Monoclinic Au5BiF8 from first principles

This crystal was modelled from Ag5InF8 (C2/m) by replacing In by Bi, then replacing Ag by Au.

Method
Structure relaxed by r2SCAN in our DFT code. Also run on that structure: the hybrid HSE06 (VASP). Relaxed separately: PBEsol (our DFT code).

Computing times, on virtual CPUs of a shared AMD EPYC server
Method | k-points | One run
r2SCAN (our DFT code) | 5×5×4 | 82 s on 1 CPU
PBEsol (our DFT code) | 5×5×4 | 67 s on 1 CPU
r2SCAN+SOC (our DFT code) | 5×5×4 | 6.3 min on 8 CPUs
HSE06 (VASP) | 3×3×2 | not given
HSE12s+SOC (our DFT code) | 3×3×2 | 6.3 min on 4 CPUs
One run is the wall time to compute the 14-atom cell from scratch, at fixed geometry with those k-points, plus any analysis of its bands, orbitals and charges, which differs between methods.

An atom moved by 1.0 Å as the cell relaxed, so its bonds may not be those that it was built with. The cell's proportions changed by 56% as it relaxed. A machine-learned potential finds that this structure, once disturbed, distorts and gains at least 114 meV per atom. Spin-orbit coupling is left out of the properties listed below, though the crystal holds Bi.

Structure
The crystal is monoclinic (C2/m). Its primitive cell in extended XYZ format, in Å:
14
Lattice="4.102 -3.7893 -0.7083 4.102 3.7893 -0.7083 -3.6896 0 7.9832" pbc="T T T"
F -1.178 0 6.366
F 5.692 0 0.201
F 0.734 0 1.815
F 3.78 0 4.752
F 3.183 -2.01 2.167
F 1.331 2.01 4.4
F 1.331 -2.01 4.4
F 3.183 2.01 2.167
Au 0 0 0
Au 2.051 1.895 -0.354
Au 2.051 -1.895 -0.354
Au 1.231 0 4.477
Au 3.283 0 2.09
Bi -1.845 0 3.992

Properties
Band gap (eV): r2SCAN gives 0.96, HSE06 gives 1.72, PBEsol gives 0.62
Formation energy (eV/atom): r2SCAN gives −1.055, PBEsol gives −0.868
Volume per atom (Å³): r2SCAN gives 16.31, PBEsol gives 15.98
Harmonic-mean hole mass (m_e): r2SCAN gives 0.98

In r2SCAN the gap is indirect; the valence edge is mainly Au d. The machine-learned potential SevenNet-0 has no result, as its cell changes shape by over a third as it relaxes.

Stability
At 0 K, r2SCAN finds it unstable, with imaginary vibration at the zone centre (down to 58i cm⁻¹).